Relaxed structures: HfZrN2

Films of HfZrN2 with (001) faces were cut to different thicknesses. Each has the bulk's composition, and bare surfaces. The in-plane lattice was held at the bulk's, and all atoms relaxed.

The (001) surface of HfZrN2 (I41/amd), 4.5 Å film, relaxed in PBEsol (Quantum ESPRESSO):
8
Lattice="4.5257 0 0 0 4.5257 0 0 0 15.3315" pbc="T T F"
N 2.263 2.263 6.493
N 0 0 6.564
Hf 2.263 0 6.607
Zr 0 2.263 6.606
Hf 0 0 8.724
Zr 2.263 2.263 8.726
N 2.263 0 8.767
N 0 2.263 8.838

The (001) surface of HfZrN2 (I41/amd), 6.8 Å film, relaxed in PBEsol (Quantum ESPRESSO):
12
Lattice="4.5257 0 0 0 4.5257 0 0 0 17.5922" pbc="T T F"
N 2.263 2.263 6.421
N 0 0 6.463
Hf 2.263 0 6.659
Zr 0 2.263 6.667
Hf 0 0 8.796
N 2.263 0 8.761
N 0 2.263 8.831
Zr 2.263 2.263 8.796
Zr 2.263 0 10.925
Hf 0 2.263 10.933
N 0 0 11.129
N 2.263 2.263 11.171

The (001) surface of HfZrN2 (I41/amd), 9.0 Å film, relaxed in PBEsol (Quantum ESPRESSO):
16
Lattice="4.5257 0 0 0 4.5257 0 0 0 19.8528" pbc="T T F"
N 0 0 6.512
N 2.263 2.263 6.456
Hf 2.263 0 6.629
Zr 0 2.263 6.645
N 2.263 0 8.731
Hf 0 0 8.826
N 0 2.263 8.804
Zr 2.263 2.263 8.803
N 0 0 11.048
Hf 0 2.263 11.027
Zr 2.263 0 11.05
N 2.263 2.263 11.122
Zr 0 0 13.208
Hf 2.263 2.263 13.224
N 0 2.263 13.341
N 2.263 0 13.397
